Relaxed structures: TaFeTe2

Sheets with different numbers of (0001) layers were taken from layered TaFeTe2, stacked as in the bulk. Indices refer to the conventional cell of the ordered crystal (P3m1). Each sheet stands free in vacuum, and its atoms and in-plane lattice relaxed.

TaFeTe2 (P3m1), spin-polarized, relaxed in rVV10:
{"group": "P3m1", "cell": {"a": 4.107, "c": 6.82}, "sites": [["Fe", "1a", 0, 0, 0.9961], ["Ta", "1b", "1/3", "2/3", 0.1322], ["Te", "1a", 0, 0, 0.3788], ["Te", "1c", "2/3", "1/3", 0.8484]]}

TaFeTe2 (P3m1), spin-polarized, relaxed in r2SCAN+rVV10:
{"group": "P3m1", "cell": {"a": 4.056, "c": 6.847}, "sites": [["Fe", "1b", "1/3", "2/3", 0.0049], ["Ta", "1c", "2/3", "1/3", 0.8672], ["Te", "1a", 0, 0, 0.146], ["Te", "1b", "1/3", "2/3", 0.6264]]}

A sheet of TaFeTe2 (P3m1), 1 layer, spin-polarized, relaxed in r2SCAN+D3(BJ):
4
Lattice="4.0579 0 0 -2.0289 3.5143 0 0 0 16.618" pbc="T T F"
Te 4.049 0.005 6.525
Ta 2.02 1.177 8.174
Fe 4.049 0.005 9.12
Te -0.009 2.348 10.092

A sheet of TaFeTe2 (P3m1), 1 layer, spin-polarized, relaxed in rVV10:
4
Lattice="4.1042 0 0 -2.0521 3.5544 0 0 0 16.618" pbc="T T F"
Te 4.095 0.005 6.496
Ta 2.043 1.19 8.178
Fe 4.095 0.005 9.11
Te -0.009 2.375 10.126

A sheet of TaFeTe2 (P3m1), 1 layer, spin-polarized, relaxed in r2SCAN+rVV10:
4
Lattice="4.0555 0 0 -2.0277 3.5121 0 0 0 16.618" pbc="T T F"
Te 4.046 0.005 6.526
Ta 2.018 1.176 8.174
Fe 4.046 0.005 9.12
Te -0.009 2.347 10.091

A sheet of TaFeTe2 (P3m1), 2 layers, spin-polarized, relaxed in r2SCAN+D3(BJ):
8
Lattice="4.0559 0 0 -2.0279 3.5125 0 0 0 23.4373" pbc="T T F"
Te 4.047 0.005 6.514
Ta 2.019 1.176 8.164
Fe 4.047 0.005 9.108
Te -0.009 2.347 10.075
Te 4.047 0.005 13.358
Ta 2.019 1.176 15.005
Fe 4.047 0.005 15.95
Te -0.009 2.347 16.924

A sheet of TaFeTe2 (P3m1), 2 layers, spin-polarized, relaxed in rVV10:
8
Lattice="4.1052 0 0 -2.0526 3.5552 0 0 0 23.4373" pbc="T T F"
Te 4.096 0.005 6.489
Ta 2.043 1.19 8.169
Fe 4.096 0.005 9.095
Te -0.009 2.376 10.112
Te 4.096 0.005 13.329
Ta 2.043 1.19 15.012
Fe 4.096 0.005 15.945
Te -0.009 2.376 16.948

A sheet of TaFeTe2 (P3m1), 2 layers, spin-polarized, relaxed in r2SCAN+rVV10:
8
Lattice="4.0555 0 0 -2.0277 3.5122 0 0 0 23.4373" pbc="T T F"
Te 4.046 0.005 6.498
Ta 2.018 1.176 8.148
Fe 4.046 0.005 9.091
Te -0.009 2.347 10.06
Te 4.046 0.005 13.373
Ta 2.018 1.176 15.022
Fe 4.046 0.005 15.967
Te -0.009 2.347 16.94

A sheet of TaFeTe2 (P3m1), 3 layers, spin-polarized, relaxed in r2SCAN+D3(BJ):
12
Lattice="4.0552 0 0 -2.0276 3.5119 0 0 0 30.2566" pbc="T T F"
Te 4.046 0.005 6.509
Ta 2.018 1.176 8.158
Fe 4.046 0.005 9.102
Te -0.009 2.347 10.069
Te 4.046 0.005 13.348
Ta 2.018 1.176 14.995
Fe 4.046 0.005 15.938
Te -0.009 2.347 16.904
Te 4.046 0.005 20.184
Ta 2.018 1.176 21.831
Fe 4.046 0.005 22.777
Te -0.009 2.347 23.75

A sheet of TaFeTe2 (P3m1), 3 layers, spin-polarized, relaxed in rVV10:
12
Lattice="4.1052 0 0 -2.0526 3.5553 0 0 0 30.2566" pbc="T T F"
Te 4.096 0.005 6.484
Ta 2.043 1.19 8.164
Fe 4.096 0.005 9.092
Te -0.009 2.376 10.108
Te 4.096 0.005 13.319
Ta 2.043 1.19 15.002
Fe 4.096 0.005 15.929
Te -0.009 2.376 16.937
Te 4.096 0.005 20.152
Ta 2.043 1.19 21.835
Fe 4.096 0.005 22.769
Te -0.009 2.376 23.774

A sheet of TaFeTe2 (P3m1), 3 layers, spin-polarized, relaxed in r2SCAN+rVV10:
12
Lattice="4.0559 0 0 -2.0279 3.5125 0 0 0 30.2566" pbc="T T F"
Te 4.047 0.005 6.484
Ta 2.019 1.176 8.133
Fe 4.047 0.005 9.076
Te -0.009 2.347 10.044
Te 4.047 0.005 13.346
Ta 2.019 1.176 14.995
Fe 4.047 0.005 15.938
Te -0.009 2.347 16.907
Te 4.047 0.005 20.209
Ta 2.019 1.176 21.858
Fe 4.047 0.005 22.802
Te -0.009 2.347 23.774
